Relaxed structures: KNbO3

The amount of Cl in KNbO3 was varied, by putting it in place of one O atom in cells of 35, 20 and 10 atoms. In each cell the atoms and the lattice relaxed.

Cl substituting for O in KNbO3 (R3m), 4.76% Cl, relaxed in PBE (Quantum ESPRESSO):
35
Lattice="0.2324 0.1418 -7.1053 8.7177 -1.4958 2.1192 2.8274 -8.1437 -2.2969" pbc="T T T"
O 3.113 -6.334 -8.213
Nb 2.987 -4.795 -6.981
K 8.818 -7.804 -6.05
O 10.313 -5.445 -6.04
K 5.988 -3.08 -5.969
O 1.722 -0.635 -5.926
K 3.106 -8.042 -5.791
O 5.877 -8.017 -5.847
O 4.43 -5.568 -5.85
O 7.306 -5.506 -5.84
O 3.013 -3.153 -5.846
O 4.572 -0.703 -5.847
Nb 6.009 -6.304 -4.792
Nb 3.218 -1.415 -4.821
O 10.211 -7.183 -3.695
K 8.902 -4.678 -3.716
O 7.331 -7.2 -3.558
Cl 7.373 -2.197 -3.605
O 4.406 -7.256 -3.474
K 2.912 -4.783 -3.506
O 5.777 -4.795 -3.453
O 4.35 -2.381 -3.463
O 1.366 -2.433 -3.445
Nb 8.862 -7.964 -2.532
Nb 3.1 -8.008 -2.428
Nb 5.582 -3.307 -2.172
O 10.242 -8.769 -1.342
O 8.692 -6.421 -1.262
K 5.874 -6.484 -1.156
O 7.164 -4.007 -1.155
K 2.966 -1.519 -1.2
O 4.246 -4.036 -1.073
O 5.776 -1.548 -1.149
Nb 8.817 -4.668 -0.225
O 8.768 -3.082 1.012

Cl substituting for O in KNbO3 (R3m), 8.33% Cl, relaxed in PBE (Quantum ESPRESSO):
{"group": "I4mm", "cell": {"a": 7.969, "c": 9.128}, "sites": [["Cl", "2a", 0, 0, 0.745], ["K", "8c", 0.2468, 0.2468, 0.2606], ["Nb", "2a", 0, 0, 0.032], ["Nb", "2a", 0, 0, 0.4628], ["Nb", "4b", 0, 0.5, 0.0261], ["O", "2a", 0, 0, 0.2472], ["O", "4b", 0, 0.5, 0.2251], ["O", "8d", 0, 0.2474, 0.0089], ["O", "8d", 0, 0.2503, 0.4832]]}

Cl substituting for O in KNbO3 (R3m), 16.7% Cl, relaxed in PBE (Quantum ESPRESSO):
10
Lattice="-6.0609 -0.2375 0.3351 -2.8247 4.8926 0 -2.8241 -1.6305 -4.6132" pbc="T T T"
O -2.828 -0.002 -3.379
O -4.24 2.444 -3.379
K -5.86 -0.122 -3.212
Cl -7.27 2.326 -3.208
Nb -3.028 1.514 -2.063
O -1.418 0.812 -1.071
O -2.83 3.259 -1.071
O -4.448 0.694 -0.906
K -5.858 3.141 -0.902
Nb -5.867 -0.126 0.254
